Relaxed structures: ZnSnSb2

Films of ZnSnSb2 with (110) faces were cut to different thicknesses. Each has the bulk's composition, and bare surfaces. The in-plane lattice was held at the bulk's, and all atoms relaxed.

ZnSnSb2 (I-42d), relaxed in PBE (VASP):
{"group": "I-42d", "cell": {"a": 6.385, "c": 12.836}, "sites": [["Sb", "8d", 0.2238, 0.25, 0.125], ["Sn", "4b", 0, 0, 0.5], ["Zn", "4a", 0, 0, 0]]}

The (110) surface of ZnSnSb2 (I-42d), 4.5 Å film, relaxed in PBE (VASP):
8
Lattice="7.8473 0.0001 0 -2.6517 7.3857 0 0 0 15.494" pbc="T T F"
Sb 4.176 2.803 6.232
Sb -1.203 6.186 6.481
Sn 3.745 0.27 7.309
Zn 6.297 3.667 7.548
Zn 2.374 3.667 7.946
Sn 7.668 0.27 8.185
Sb 2.721 6.186 9.012
Sb 0.253 2.803 9.262

The (110) surface of ZnSnSb2 (I-42d), 6.8 Å film, relaxed in PBE (VASP):
12
Lattice="7.8473 0.0001 0 -2.6517 7.3857 0 0 0 17.7515" pbc="T T F"
Sb 3.893 2.834 6.351
Sb -1.402 6.423 6.362
Sn 3.772 0.142 7.091
Zn 6.228 3.851 7.125
Sb 0.322 2.823 8.705
Zn 3.082 3.352 8.876
Sn -2.528 7.298 8.876
Sb 2.648 6.128 9.047
Zn 3.676 0.223 10.626
Sn 6.337 3.788 10.661
Sb 3.844 2.764 11.4
Sb -1.324 6.535 11.389

The (110) surface of ZnSnSb2 (I-42d), 9.0 Å film, relaxed in PBE (VASP):
16
Lattice="7.8473 0.0001 0 -2.6517 7.3857 0 0 0 20.009" pbc="T T F"
Sb 3.904 2.854 6.313
Sb -1.391 6.435 6.377
Sn 3.739 0.21 7.165
Zn 6.194 3.874 7.151
Zn 2.788 3.478 8.693
Sb 0.17 2.841 8.774
Sn -2.539 7.352 8.843
Sb 2.668 6.192 9.051
Sb 3.994 2.499 10.958
Sn -1.214 3.659 11.166
Sb -1.156 6.533 11.235
Zn 1.463 7.171 11.316
Sn 2.413 3.903 12.844
Zn 7.52 0.181 12.858
Sb -0.065 2.743 13.632
Sb 2.578 6.547 13.696
